Relaxed structures: Ac

The outermost plane of Ac on both faces of a (110) film of Ac was replaced by Y, La or Pb. The film has 5 atoms in its cell. They relaxed, at the in-plane lattice that an earlier step gave it.

A (110) film of Ac, about 10 Å thick, relaxed in PBEsol:
5
Lattice="3.9102 0 0 0 5.5298 0 0 0 20.8227" pbc="T T F"
Ac 1.955 2.765 6.599
Ac 0 0 8.498
Ac 1.955 2.765 10.411
Ac 0 0 12.325
Ac 1.955 2.765 14.224

A (110) film of Ac, about 10 Å thick, with Y for the outermost Ac, relaxed in PBEsol:
5
Lattice="3.9102 0 0 0 5.5298 0 0 0 20.6249" pbc="T T F"
Y 1.955 2.765 6.833
Ac 0 0 8.377
Ac 1.955 2.765 10.312
Ac 0 0 12.248
Y 1.955 2.765 13.792

A (110) film of Ac, about 10 Å thick, with La for the outermost Ac, relaxed in PBEsol:
5
Lattice="3.9102 0 0 0 5.5298 0 0 0 20.6249" pbc="T T F"
La 1.955 2.765 6.748
Ac 0 0 8.358
Ac 1.955 2.765 10.312
Ac 0 0 12.267
La 1.955 2.765 13.877

A (110) film of Ac, about 10 Å thick, with Pb for the outermost Ac, relaxed in PBEsol:
5
Lattice="3.9102 0 0 0 5.5298 0 0 0 20.6249" pbc="T T F"
Pb 1.955 2.765 6.945
Ac 0 0 7.713
Ac 1.955 2.765 10.312
Ac 0 0 12.912
Pb 1.955 2.765 13.68
